Relaxed structures: AlBNAs

In AlBNAs, a fraction x of the Al atoms was replaced by Ga. Every composition used one cell of 16 atoms with 4 of these sites, and the atoms and the lattice relaxed.

AlBNAs (P-6m2), relaxed in PBE+D3(BJ) (VASP):
{"group": "P-6m2", "cell": {"a": 3.253, "c": 6.517}, "sites": [["Al", "1a", 0, 0, 0], ["As", "1f", "2/3", "1/3", 0.5], ["B", "1b", 0, 0, 0.5], ["N", "1c", "1/3", "2/3", 0]]}

AlGaB2N2As2 (Pmm2), relaxed in PBE+D3(BJ) (VASP):
{"group": "Pmm2", "cell": {"a": 3.273, "b": 6.618, "c": 5.668}, "sites": [["Al", "1c", 0.5, 0, 0.5017], ["As", "1b", 0, 0.5, 0.3331], ["As", "1d", 0.5, 0.5, 0.8332], ["B", "1b", 0, 0.5, 0.9998], ["B", "1d", 0.5, 0.5, 0.4998], ["Ga", "1a", 0, 0, 0.9988], ["N", "1a", 0, 0, 0.6599], ["N", "1c", 0.5, 0, 0.1736]]}
